Relaxed structures: Rb2TeO4

In Rb2TeO4, every Rb atom was replaced by Na, K or Cs. Each began in the structure of Rb2TeO4, and the atoms and the lattice relaxed within its symmetry.

Rb2TeO4 (I4/mmm), relaxed in r2SCAN (VASP):
{"group": "I4/mmm", "cell": {"a": 4.003, "c": 14.073}, "sites": [["O", "4c", 0, 0.5, 0], ["O", "4e", 0, 0, 0.1317], ["Rb", "4e", 0, 0, 0.3403], ["Te", "2a", 0, 0, 0]]}

Na2TeO4 (I4/mmm), unstable to distortion according to a learned potential, relaxed in r2SCAN (VASP):
{"group": "I4/mmm", "cell": {"a": 3.875, "c": 11.981}, "sites": [["Na", "4e", 0, 0, 0.3411], ["O", "4c", 0, 0.5, 0], ["O", "4e", 0, 0, 0.1541], ["Te", "2a", 0, 0, 0]]}

K2TeO4 (I4/mmm), relaxed in r2SCAN (VASP):
{"group": "I4/mmm", "cell": {"a": 3.953, "c": 13.302}, "sites": [["K", "4e", 0, 0, 0.3419], ["O", "4c", 0, 0.5, 0], ["O", "4e", 0, 0, 0.1395], ["Te", "2a", 0, 0, 0]]}

K2TeO4 (I4/mmm), held on the lattice of Rb2TeO4, relaxed in r2SCAN (VASP):
{"group": "I4/mmm", "cell": {"a": 4.003, "c": 14.074}, "sites": [["K", "4e", 0, 0, 0.3492], ["O", "4c", 0, 0.5, 0], ["O", "4e", 0, 0, 0.1323], ["Te", "2a", 0, 0, 0]]}
